Computed properties of Cu6InO8 (Fm-3m)

The starting structure is Materials Project mp-1147679.

How was it computed?
We optimised the atoms and lattice with plane-wave r2SCAN in our DFT code, keeping the symmetry. For comparison we relaxed it with PBEsol (our DFT code), the machine-learned potential SevenNet-l3i5 and the hybrid HSE12 (our DFT code).

Computing times, on virtual CPUs of a shared AMD EPYC server
Method | k-points | One run
r2SCAN (our DFT code) | 6×6×6 | 35 s on 1 CPU
r2SCAN (VASP) | 6×6×6 | not given
PBEsol (our DFT code) | 6×6×6 | 22 s on 1 CPU
rMS-RPBEl (VASP) | 6×6×6 | not given
r2SCAN+D3(BJ) (our DFT code) | 6×6×6 | 20 s on 1 CPU
HSE12 (our DFT code) | 6×6×6 | 60 s on 8 CPUs
HSE06 (our DFT code) | 6×6×6 | 76 s on 8 CPUs
SevenNet-l3i5 | n/a | under 1 s on 1 CPU
PBEsol+DMFT (w2dynamics) | 6×6×6 | not given
One run is the wall time to compute the 15-atom cell from scratch, at fixed geometry with those k-points, plus any analysis of its bands, orbitals and charges, which differs between methods. DMFT's k-points and times are for primitive cells, which can have fewer atoms, and one run covers its bands and all the iterations of its loop.

HSE12 tends to make a metal's bands too wide and its moments too large, so a GGA is often nearer to measurement. HSE12 is a refit of the screened hybrid HSE06, with more exact exchange. The density of states is a broadened average over interpolated bands, and can be 20% or more from the value at the Fermi level itself.

Where are the atoms?
data_Cu6InO8
_symmetry_space_group_name_H-M 'Fm-3m'
_symmetry_Int_Tables_number 225
_cell_length_a 9.13
_cell_length_b 9.13
_cell_length_c 9.13
_cell_angle_alpha 90
_cell_angle_beta 90
_cell_angle_gamma 90
loop_
_atom_site_label
_atom_site_fract_x
_atom_site_fract_y
_atom_site_fract_z
O1 0.143 0.143 0.143
Cu1 0 0.25 0.25
In1 0 0 0

What does the calculation predict?
Formation energy (eV/atom): r2SCAN gives −0.890, PBEsol gives −0.778, SevenNet-l3i5 gives −0.756
Bulk modulus (GPa): PBEsol gives 149, SevenNet-l3i5 gives 140, HSE12 gives 152
Density of states within 0.4 eV of E_F (states/eV per atom): r2SCAN gives 0.44, PBEsol gives 0.45, HSE12 gives 0.31
Shear modulus (GPa): PBEsol gives 41, SevenNet-l3i5 gives 36, HSE12 gives 41

What is known of its stability?
At 0 K, PBEsol finds no imaginary vibration at the zone centre.